Pt5Ge2Si3 (P4/mmm)

This crystal was derived from Co5Ge2Si3 (P4/mmm; itself made from CoSi by substitution) by replacing Co by Pt.

Method
The DFT code relaxed the cell in PBEsol, with the DFT code's soft PAW datasets, plane waves to 420 eV, Gaussian smearing of 0.1 eV. A copy was also relaxed with the machine-learned potential SevenNet-0 and r2SCAN.

Computing times, on virtual CPUs of a shared Intel Xeon (Granite Rapids) server
Method | k-points | One run
PBEsol | 12×12×2 | 1.9 min on 1 CPU
r2SCAN | 12×12×2 | 2.6 min on 1 CPU
SevenNet-0 | n/a | under 1 s on 1 CPU
One run is the wall time to compute the 10-atom cell from scratch, at fixed geometry with those k-points, plus any analysis of its bands, orbitals and charges, which differs between methods.

A machine-learned potential finds that this structure, once disturbed, distorts and gains at least 248 meV per atom. The density of states is a broadened average over interpolated bands, and can be 20% or more from the value at the Fermi level itself.

Structure
Tetragonal, P4/mmm (No. 123), with a = 3.027 Å, c = 16.314 Å
Si 1c (1/2, 1/2, 0), 2h (1/2, 1/2, 0.1927)
Pt 2g (0, 0, 0.0926), 2g (0, 0, 0.2719), 1b (0, 0, 1/2)
Ge 2h (1/2, 1/2, 0.3978)

Stability
At 0 K, PBEsol finds it unstable, with imaginary vibration at the zone centre (down to 40i cm⁻¹).

Properties
Method | Formation energy (eV/atom) | Volume per atom (Å³) | Density of states at E_F (states/eV per atom) | Highest phonon at Γ (cm⁻¹)
PBEsol | −0.268 | 14.95 | 0.39 | 323
SevenNet-0 | −0.347 | 15.60 | n/a | 323
r2SCAN | −0.132 | 15.24 | 0.34 | n/a

It has no band gap in PBEsol.